Computed properties of Ti2Te5Se (Pm)

Ti2Te5Se was modelled from TiSe3 (P21/m) by replacing 83.3% of the Se by Te in an ordered pattern.

Method
r2SCAN+D3(BJ): meta-GGA DFT (VASP), gave the structure
rev-vdW-DF2: plane-wave DFT (VASP), relaxed for itself

Computing times, on virtual CPUs of a shared Intel Xeon server
Method | k-points | One run
r2SCAN+D3(BJ) (VASP) | 7×10×4 | not given
r2SCAN+D3(BJ) (GPAW) | 7×10×4 | 3.6 min on 8 CPUs
rev-vdW-DF2 (VASP) | 7×10×4 | not given
SCAN+rVV10 (VASP) | 7×10×4 | not given
HSE06+D3(BJ) (VASP) | 4×6×2 | not given
One run is the wall time to compute the 8-atom cell from scratch, at fixed geometry with those k-points, plus any analysis of its bands, orbitals and charges, which differs between methods.

The density of states is a broadened average over interpolated bands, and can be 20% or more from the value at the Fermi level itself.

Structure
data_Ti2Te5Se
_symmetry_space_group_name_H-M 'Pm'
_symmetry_Int_Tables_number 6
_cell_length_a 5.745
_cell_length_b 3.709
_cell_length_c 9.902
_cell_angle_alpha 90
_cell_angle_beta 100.18
_cell_angle_gamma 90
loop_
_atom_site_label
_atom_site_fract_x
_atom_site_fract_y
_atom_site_fract_z
Ti1 0.195 0.5 0.3268
Ti2 0.7915 0 0.667
Te1 0.0897 0.5 0.8222
Se1 0.9339 0 0.1879
Te2 0.6171 0.5 0.8442
Te3 0.3799 0 0.1583
Te4 0.7265 0.5 0.447
Te5 0.2664 0 0.5466

Properties
Property | r2SCAN+D3(BJ) | rev-vdW-DF2
Formation energy (eV/atom) | −0.642 | −0.573
Volume per atom (Å³) | 25.96 | 25.72
Density of states within 0.4 eV of E_F (states/eV per atom) | 0.30 | 0.38

It has no band gap in r2SCAN+D3(BJ), and the states at the Fermi level are mainly Te p and Ti d.